Relaxed structures: GeSi2N4

Biaxial strain was applied to GeSi2N4 in the (001) plane. Positive strain is tensile. The atoms and the rest of the lattice relaxed, so that the only stress is the imposed one.

GeSi2N4 (Imma), relaxed in PBE:
{"group": "Imma", "cell": {"a": 5.623, "b": 5.643, "c": 7.967}, "sites": [["Ge", "4b", 0, 0, 0.5], ["N", "8h", 0, 0.0163, 0.2502], ["N", "8i", 0.2447, 0.25, 0.4884], ["Si", "4c", 0.25, 0.25, 0.25], ["Si", "4e", 0, 0.25, 0.8779]]}

GeSi2N4 (Imma), -0.8% biaxial strain in the (001) plane, relaxed in PBE:
{"group": "Imma", "cell": {"a": 5.578, "b": 5.598, "c": 8.014}, "sites": [["Ge", "4b", 0, 0, 0.5], ["N", "8h", 0, 0.0157, 0.2507], ["N", "8i", 0.2456, 0.25, 0.4879], ["Si", "4c", 0.25, 0.25, 0.25], ["Si", "4e", 0, 0.25, 0.8777]]}

GeSi2N4 (Imma), +0.8% biaxial strain in the (001) plane, relaxed in PBE:
{"group": "Imma", "cell": {"a": 5.668, "b": 5.688, "c": 7.921}, "sites": [["Ge", "4b", 0, 0, 0.5], ["N", "8h", 0, 0.0169, 0.7504], ["N", "8i", 0.2439, 0.25, 0.5112], ["Si", "4d", 0.25, 0.25, 0.75], ["Si", "4e", 0, 0.25, 0.1219]]}

GeSi2N4 (Imma), +1.6% biaxial strain in the (001) plane, relaxed in PBE:
{"group": "Imma", "cell": {"a": 5.713, "b": 5.733, "c": 7.876}, "sites": [["Ge", "4b", 0, 0, 0.5], ["N", "8h", 0, 0.0174, 0.7509], ["N", "8i", 0.2432, 0.25, 0.5107], ["Si", "4d", 0.25, 0.25, 0.75], ["Si", "4e", 0, 0.25, 0.1216]]}

GeSi2N4 (Imma), +1.6% biaxial strain in the (001) plane, relaxed in r2SCAN:
{"group": "Imma", "cell": {"a": 5.663, "b": 5.683, "c": 7.807}, "sites": [["Ge", "4b", 0, 0, 0.5], ["N", "8h", 0, 0.0172, 0.7505], ["N", "8i", 0.2427, 0.25, 0.5103], ["Si", "4d", 0.25, 0.25, 0.75], ["Si", "4e", 0, 0.25, 0.1219]]}

GeSi2N4 (Imma), +1.6% biaxial strain in the (001) plane, other dimensions held, relaxed in PBE:
{"group": "Imma", "cell": {"a": 5.713, "b": 5.733, "c": 7.967}, "sites": [["Ge", "4b", 0, 0, 0.5], ["N", "8h", 0, 0.0171, 0.7502], ["N", "8i", 0.2437, 0.25, 0.5113], ["Si", "4d", 0.25, 0.25, 0.75], ["Si", "4e", 0, 0.25, 0.1216]]}
